Relaxed structures: La2Pd2Ag

Biaxial strain was applied to La2Pd2Ag in the (001) plane. Positive strain is tensile. Indices refer to the conventional cell of the ordered crystal (Cmmm). The atoms and the rest of the lattice relaxed, so that the only stress is the imposed one.

La2Pd2Ag (Cmmm), relaxed in r2SCAN (VASP):
{"group": "Cmmm", "cell": {"a": 4.207, "b": 14.974, "c": 3.898}, "sites": [["Ag", "2c", 0, 0.5, 0.5], ["La", "4i", 0, 0.1312, 0], ["Pd", "4j", 0, 0.3117, 0.5]]}

La2Pd2Ag (Cmmm), -1% biaxial strain in the (001) plane, relaxed in r2SCAN (VASP):
{"group": "Cmmm", "cell": {"a": 4.165, "b": 14.824, "c": 3.935}, "sites": [["Ag", "2c", 0, 0.5, 0.5], ["La", "4i", 0, 0.1307, 0], ["Pd", "4j", 0, 0.3119, 0.5]]}

La2Pd2Ag (Cmmm), -1% biaxial strain in the (001) plane, relaxed in PBEsol (VASP):
{"group": "Cmmm", "cell": {"a": 4.113, "b": 14.553, "c": 3.893}, "sites": [["Ag", "2c", 0, 0.5, 0.5], ["La", "4i", 0, 0.1303, 0], ["Pd", "4j", 0, 0.3118, 0.5]]}

La2Pd2Ag (Cmmm), -2% biaxial strain in the (001) plane, relaxed in r2SCAN (VASP):
{"group": "Cmmm", "cell": {"a": 4.123, "b": 14.674, "c": 3.974}, "sites": [["Ag", "2c", 0, 0.5, 0.5], ["La", "4i", 0, 0.1302, 0], ["Pd", "4j", 0, 0.3121, 0.5]]}

La2Pd2Ag (Cmmm), -2% biaxial strain in the (001) plane, relaxed in PBEsol (VASP):
{"group": "Cmmm", "cell": {"a": 4.072, "b": 14.406, "c": 3.934}, "sites": [["Ag", "2c", 0, 0.5, 0.5], ["La", "4i", 0, 0.1299, 0], ["Pd", "4j", 0, 0.312, 0.5]]}

La2Pd2Ag (Cmmm), -3% biaxial strain in the (001) plane, relaxed in r2SCAN (VASP):
{"group": "Cmmm", "cell": {"a": 4.08, "b": 14.524, "c": 4.016}, "sites": [["Ag", "2c", 0, 0.5, 0.5], ["La", "4i", 0, 0.1297, 0], ["Pd", "4j", 0, 0.3122, 0.5]]}

La2Pd2Ag (Cmmm), -3% biaxial strain in the (001) plane, relaxed in PBEsol (VASP):
{"group": "Cmmm", "cell": {"a": 4.03, "b": 14.259, "c": 3.977}, "sites": [["Ag", "2c", 0, 0.5, 0.5], ["La", "4i", 0, 0.1294, 0], ["Pd", "4j", 0, 0.3121, 0.5]]}

La2Pd2Ag (Cmmm), -3% biaxial strain in the (001) plane, other dimensions held, relaxed in r2SCAN (VASP):
{"group": "Cmmm", "cell": {"a": 4.08, "b": 14.524, "c": 3.898}, "sites": [["Ag", "2c", 0, 0.5, 0.5], ["La", "4i", 0, 0.1282, 0], ["Pd", "4j", 0, 0.3119, 0.5]]}

La2Pd2Ag (Cmmm), -3% biaxial strain in the (001) plane, other dimensions held, relaxed in PBEsol (VASP):
{"group": "Cmmm", "cell": {"a": 4.03, "b": 14.259, "c": 3.853}, "sites": [["Ag", "2c", 0, 0.5, 0.5], ["La", "4i", 0, 0.1277, 0], ["Pd", "4j", 0, 0.3118, 0.5]]}
